Relaxed structures: HfTaSi

Films of HfTaSi with (110) faces were cut to different thicknesses. Each has the bulk's composition, and bare surfaces. Indices refer to the conventional cell of the ordered crystal (Fmmm). On the tetragonal axes of the simpler crystal in which Hf and Ta aren't told apart, (110) is of the type {112}. The in-plane lattice was held at the bulk's, and all atoms relaxed.

The (110) surface of HfTaSi (Fmmm), 4.5 Å film, relaxed in PBE (Quantum ESPRESSO):
12
Lattice="5.1122 0 0 0 9.1257 0 0 0 16.6628" pbc="T T F"
Hf 2.484 4.563 6.834
Si 4.019 2.377 7.008
Si 4.019 6.748 7.008
Ta 1.438 1.515 7.399
Ta 1.438 7.61 7.399
Hf 3.938 0 8.26
Hf 5.077 4.563 8.402
Ta 2.465 3.048 9.264
Ta 2.465 6.078 9.264
Si 4.996 2.185 9.655
Si 4.996 6.94 9.655
Hf 1.418 0 9.829

The (110) surface of HfTaSi (Fmmm), 6.7 Å film, relaxed in PBE (Quantum ESPRESSO):
18
Lattice="5.1122 0 0 0 9.1257 0 0 0 18.8881" pbc="T T F"
Hf 2.576 4.563 6.706
Si 3.926 2.238 7.051
Si 3.926 6.888 7.051
Ta 1.412 1.439 7.429
Ta 1.412 7.687 7.429
Hf 0.035 4.563 7.926
Hf 3.844 0 8.587
Si 0.045 2.296 9.444
Ta 2.602 3.07 9.444
Ta 2.602 6.056 9.444
Si 0.045 6.83 9.444
Hf 1.359 0 10.301
Hf 0.056 4.563 10.962
Ta 3.791 1.439 11.459
Ta 3.791 7.687 11.459
Si 1.277 2.238 11.837
Si 1.277 6.888 11.837
Hf 2.627 4.563 12.183

The (110) surface of HfTaSi (Fmmm), 8.9 Å film, relaxed in PBE (Quantum ESPRESSO):
24
Lattice="5.1122 0 0 0 9.1257 0 0 0 21.1134" pbc="T T F"
Hf 2.586 4.563 6.72
Si 3.943 2.254 6.995
Si 3.943 6.871 6.995
Ta 1.437 1.472 7.432
Ta 1.437 7.654 7.432
Hf 0.053 4.563 7.951
Hf 3.907 0 8.469
Ta 2.601 3.098 9.381
Ta 2.601 6.028 9.381
Si 0.02 2.274 9.48
Si 0.02 6.852 9.48
Hf 1.427 0 10.12
Hf 5.077 4.563 10.993
Si 1.372 2.289 11.633
Si 1.372 6.837 11.633
Ta 3.903 1.465 11.732
Ta 3.903 7.66 11.732
Hf 2.597 4.563 12.644
Hf 1.339 0 13.162
Ta 5.067 3.091 13.682
Ta 5.067 6.035 13.682
Si 2.561 2.309 14.118
Si 2.561 6.817 14.118
Hf 3.918 0 14.394
